Computed properties of Ir2Co3 (Immm)

The starting structure is that of Co (Fm-3m), with 2/5 of the Co replaced by Ir in one ordered arrangement.

The geometry is from PBE (VASP, 450 eV cutoff) under symmetry constraints. Values from the machine-learned potential PET-OMat-S follow a separate relaxation.

Computing times, on virtual CPUs of a shared server
Method | k-points | One run
PBE (VASP) | 15×15×15 | 2.9 min on 8 CPUs
PET-OMat-S | n/a | under 1 s on 1 CPU
One run is the wall time to compute the 5-atom cell from scratch, at fixed geometry with those k-points, plus any analysis of its bands, orbitals and charges, which differs between methods.

The density of states is a broadened average over interpolated bands, and can be 20% or more from the value at the Fermi level itself. The spins were started parallel, and another order may lie lower.

Property | PBE | PET-OMat-S
Formation energy (eV/atom) | 0.045 | 0.047
Spin moment per atom (μB) | 0.95 | n/a
Volume per atom (Å³) | 12.49 | 12.51
Bulk modulus (GPa) | n/a | 200
Density of states at E_F (states/eV per atom) | 1.30 | n/a

It has no band gap in PBE, and the states at the Fermi level are mainly Co d and Ir d.

At 0 K, PET-OMat-S finds no imaginary vibration in a supercell of 80 atoms. In PBE it is unstable against its elements.

The crystal is orthorhombic (Immm). Its primitive cell in POSCAR format:
Ir2Co3
1.0
-2.6473 0 0
0 3.6488 0
1.3236 -1.8244 -6.4672
Co Ir
3 2
Direct
0.9078 0.9078 0.8155
0.5 0.5 0
0.0922 0.0922 0.1845
0.3046 0.3046 0.6092
0.6954 0.6954 0.3908